Monoclinic As4Te4SeS from first principles

As4Te4SeS was derived from Bi2Te2Se (R-3m) by replacing 50% of the Se by S in an ordered pattern, then replacing Bi by As.

r2SCAN+D3(BJ): meta-GGA DFT, gave the structure
HSE06+D3(BJ): hybrid DFT, relaxed for itself
rVV10: plane-wave DFT, relaxed for itself

Computing times, on virtual CPUs of a shared AMD EPYC server
Method | k-points | One run
r2SCAN+D3(BJ) | 7×4×3 | 94 s on 1 CPU
rVV10 | 7×4×3 | 89 s on 1 CPU
r2SCAN+rVV10 | 7×4×3 | 53 s on 2 CPUs
HSE06+D3(BJ) | 4×3×2 | 56 s on 2 CPUs
One run is the wall time to compute the 10-atom cell from scratch, at fixed geometry with those k-points, plus any analysis of its bands, orbitals and charges, which differs between methods. Semilocal runs correct the energies, forces and stresses of HSE06+D3(BJ) for a coarse k-mesh, and a single run's time leaves them out.

Spin-orbit coupling is left out of the properties listed below, though the crystal holds Te. The formation energy's elemental references include the S8 molecule. HSE06+D3(BJ): In tests on layered crystals, this functional made a layer's own lattice about 1% too small, and put the layers about 3% too close. The HSE06+D3(BJ) k-mesh is coarse, which can put its gap about 0.05 eV off.

data_As4Te4SeS
_symmetry_space_group_name_H-M 'P2/m'
_symmetry_Int_Tables_number 10
_cell_length_a 6.792
_cell_length_b 3.92
_cell_length_c 10.025
_cell_angle_alpha 90
_cell_angle_beta 102.99
_cell_angle_gamma 90
loop_
_atom_site_label
_atom_site_fract_x
_atom_site_fract_y
_atom_site_fract_z
S1 0 0 0
Se1 0.5 0.5 0
Te1 0.2226 0 0.6728
Te2 0.2766 0.5 0.3347
As1 0.1079 0.5 0.838
As2 0.3866 0 0.1681

Property | Method and value
Band gap (eV) | r2SCAN+D3(BJ) gives 0.69, HSE06+D3(BJ) gives 0.74, rVV10 gives 0.36
Formation energy (eV/atom) | r2SCAN+D3(BJ) gives −0.048, HSE06+D3(BJ) gives −0.059, rVV10 gives −0.064
Volume per atom (Å³) | r2SCAN+D3(BJ) gives 26.01, HSE06+D3(BJ) gives 24.10, rVV10 gives 27.38
Bulk modulus (GPa) | rVV10 gives 38
Harmonic-mean electron mass (m_e) | r2SCAN+D3(BJ) gives 0.105, HSE06+D3(BJ) gives 0.097, rVV10 gives 0.077

In r2SCAN+D3(BJ) the gap is indirect.

At 0 K, r2SCAN+D3(BJ) finds no imaginary vibration at the zone centre, though rVV10 finds it unstable, with imaginary vibration at the zone centre (down to 32i cm⁻¹).